Relaxed structures: AlB3N3P

In AlB3N3P, every P atom was replaced by As or Sb. Each began in the structure of AlB3N3P, and the atoms and the lattice relaxed within its symmetry.

AlB3N3P (P3m1), unstable to distortion according to a learned potential, relaxed in PBE+D3(BJ) (Quantum ESPRESSO):
{"group": "P3m1", "cell": {"a": 2.568, "c": 11.56}, "sites": [["Al", "1b", "1/3", "2/3", 0.6561], ["B", "1b", "1/3", "2/3", 0.2603], ["B", "1c", "2/3", "1/3", 0.0788], ["B", "1c", "2/3", "1/3", 0.4431], ["N", "1b", "1/3", "2/3", 0.1211], ["N", "1b", "1/3", "2/3", 0.4855], ["N", "1c", "2/3", "1/3", 0.3038], ["P", "1c", "2/3", "1/3", 0.9014]]}

AlB3N3P (P3m1), unstable to distortion according to a learned potential, relaxed in LDA (VASP):
{"group": "P3m1", "cell": {"a": 2.558, "c": 11.577}, "sites": [["Al", "1b", "1/3", "2/3", 0.6532], ["B", "1b", "1/3", "2/3", 0.2605], ["B", "1c", "2/3", "1/3", 0.0805], ["B", "1c", "2/3", "1/3", 0.4418], ["N", "1b", "1/3", "2/3", 0.1224], ["N", "1b", "1/3", "2/3", 0.484], ["N", "1c", "2/3", "1/3", 0.3038], ["P", "1c", "2/3", "1/3", 0.9037]]}

AlB3N3As (P3m1), unstable to distortion according to a learned potential, relaxed in PBE+D3(BJ) (Quantum ESPRESSO):
{"group": "P3m1", "cell": {"a": 2.603, "c": 11.894}, "sites": [["Al", "1b", "1/3", "2/3", 0.6466], ["As", "1c", "2/3", "1/3", 0.9032], ["B", "1b", "1/3", "2/3", 0.2624], ["B", "1c", "2/3", "1/3", 0.0869], ["B", "1c", "2/3", "1/3", 0.4398], ["N", "1b", "1/3", "2/3", 0.1265], ["N", "1b", "1/3", "2/3", 0.4805], ["N", "1c", "2/3", "1/3", 0.3042]]}

AlB3N3As (P3m1), unstable to distortion according to a learned potential, relaxed in LDA (VASP):
{"group": "P3m1", "cell": {"a": 2.589, "c": 11.894}, "sites": [["Al", "1b", "1/3", "2/3", 0.6443], ["As", "1c", "2/3", "1/3", 0.9053], ["B", "1b", "1/3", "2/3", 0.2625], ["B", "1c", "2/3", "1/3", 0.0882], ["B", "1c", "2/3", "1/3", 0.4388], ["N", "1b", "1/3", "2/3", 0.1275], ["N", "1b", "1/3", "2/3", 0.4794], ["N", "1c", "2/3", "1/3", 0.3041]]}

AlB3N3Sb (P3m1), unstable to distortion according to a learned potential, relaxed in LDA (VASP):
{"group": "P3m1", "cell": {"a": 2.679, "c": 12.264}, "sites": [["Al", "1b", "1/3", "2/3", 0.6345], ["B", "1b", "1/3", "2/3", 0.2655], ["B", "1c", "2/3", "1/3", 0.0979], ["B", "1c", "2/3", "1/3", 0.4357], ["N", "1b", "1/3", "2/3", 0.1342], ["N", "1b", "1/3", "2/3", 0.4743], ["N", "1c", "2/3", "1/3", 0.3052], ["Sb", "1c", "2/3", "1/3", 0.9028]]}
